Crystal record: Ti2MoWSe8 (P-6m2)

Ti2MoWSe8 was built from TiMoSe4 (P-6m2; itself made from MoSe2 by substitution) by making a 1 + 1 superlattice of Mo and W (0001) planes.

The geometry is from r2SCAN+D3(BJ) (VASP, 450 eV cutoff) under symmetry constraints. Single-point runs followed with LDA (GPAW). Values from rev-vdW-DF2 (VASP) follow a separate relaxation.

Computing times, on virtual CPUs of a shared Intel Xeon server
Method | k-points | One run
r2SCAN+D3(BJ) (VASP) | 12×12×1 | not given
r2SCAN+D3(BJ) (GPAW) | 12×12×1 | 9.7 min on 8 CPUs
rev-vdW-DF2 (VASP) | 12×12×1 | not given
LDA (GPAW) | 12×12×1 | 2.9 min on 2 CPUs
r2SCAN (VASP) | 12×12×1 | not given
One run is the wall time to compute the 12-atom cell from scratch, at fixed geometry with those k-points, plus any analysis of its bands, orbitals and charges, which differs between methods.

The density of states is a broadened average over interpolated bands, and can be 20% or more from the value at the Fermi level itself. The k-mesh alone can make changes of about 3% in the density of states, so its trend here is hardly resolved.

Property | r2SCAN+D3(BJ) | rev-vdW-DF2 | LDA
Formation energy (eV/atom) | −0.909 | −0.807 | n/a
Volume per atom (Å³) | 21.22 | 21.19 | n/a
Density of states within 0.4 eV of E_F (states/eV per atom) | 0.28 | 0.34 | 0.34

It has no band gap in r2SCAN+D3(BJ), and the states at the Fermi level are mainly Ti d. The tight-binding model GFN1-xTB disagrees on the density of states within 0.4 eV of E_F, giving 0.63 states/eV per atom.

data_Ti2MoWSe8
_symmetry_space_group_name_H-M 'P-6m2'
_symmetry_Int_Tables_number 187
_cell_length_a 3.383
_cell_length_b 3.383
_cell_length_c 25.693
_cell_angle_alpha 90
_cell_angle_beta 90
_cell_angle_gamma 120
loop_
_atom_site_label
_atom_site_fract_x
_atom_site_fract_y
_atom_site_fract_z
Ti1 0.3333 0.6667 0.2503
Se1 0.6667 0.3333 0.3135
Se2 0.6667 0.3333 0.1871
Se3 0.3333 0.6667 0.0636
Se4 0.3333 0.6667 0.4366
W1 0.6667 0.3333 0
Mo1 0.6667 0.3333 0.5